Crystal record: MnCoAl (P4/nmm)

This crystal was modelled from MnFeAl (P4/nmm) by replacing Fe by Co.

The geometry is from PBEsol (our DFT code, 420 eV cutoff) under symmetry constraints. Single-point runs followed with optB88-vdW+SOC (VASP). Values from the hybrid HSE06 (our DFT code) and the machine-learned potential PET-OMat-S follow a separate relaxation.

Computing times, on virtual CPUs of a shared AMD EPYC server
Method | k-points | One run
PBEsol (our DFT code) | 13×13×4 | 44 s on 1 CPU
optB88-vdW+SOC (VASP) | 13×13×4 | not given
rMS-RPBEl (VASP) | 13×13×4 | not given
r2SCAN (our DFT code) | 13×13×4 | 46 s on 1 CPU
HSE06 (our DFT code) | 11×11×3 | 38 s on 8 CPUs
PET-OMat-S | n/a | under 1 s on 1 CPU
PBEsol+DMFT (w2dynamics) | 20×20×6 | not given
One run is the wall time to compute the 6-atom cell from scratch, at fixed geometry with those k-points, plus any analysis of its bands, orbitals and charges, which differs between methods. DMFT's k-points and times are for primitive cells, which can have fewer atoms, and one run covers its bands and all the iterations of its loop.

The formation energy's elemental references include antiferromagnetic fcc Mn. HSE06 tends to make a metal's bands too wide and its moments too large, so a GGA is often nearer to measurement. The density of states is a broadened average over interpolated bands, and can be 20% or more from the value at the Fermi level itself. Bulk MnCoAl was computed with parallel spins. At its relaxed geometry under PBEsol, one antiparallel start ends within 15 meV per magnetic atom, so the true order is left open.

{"space_group": "P4/nmm (No. 129, origin choice 1)", "abc_angstrom": [2.764, 2.764, 8.833], "angles": [90, 90, 90], "sites": [["Al", "2c", 0, 0.5, 0.2516], ["Mn", "2c", 0.5, 0, 0.0722], ["Co", "2c", 0.5, 0, 0.4209]]}

Property | PBEsol | HSE06 | optB88-vdW+SOC | PET-OMat-S
Formation energy (eV/atom) | −0.286 | n/a | n/a | −0.284
Spin moment per atom (μB) | 0.51 | 1.89 | 0.50 | n/a
Volume per atom (Å³) | 11.25 | n/a | n/a | 11.62
Bulk modulus (GPa) | 206 | n/a | n/a | 175
Density of states at E_F (states/eV per atom) | 0.84 | 0.43 | 0.91 | n/a
Shear modulus (GPa) | 122 | n/a | n/a | 101

It has no band gap in PBEsol, and the states at the Fermi level are mainly Co d and Mn d. It has none in HSE06 either. r2SCAN in our DFT code disagrees on the formation energy, giving −0.147 eV/atom. Dynamical mean-field theory (PBEsol+DMFT in w2dynamics; U = 7.3 eV and J = 0.88 eV on Co d; U = 6 eV and J = 0.76 eV on Mn d) describes the paramagnet at 600 K. Such results depend on U and J. The paramagnet is a metal whose quasiparticles are damped, so its mass enhancement is rough. It has a mass enhancement of 2.2 and no large unscreened d moment.

At 0 K, PBEsol finds no imaginary vibration at the zone centre.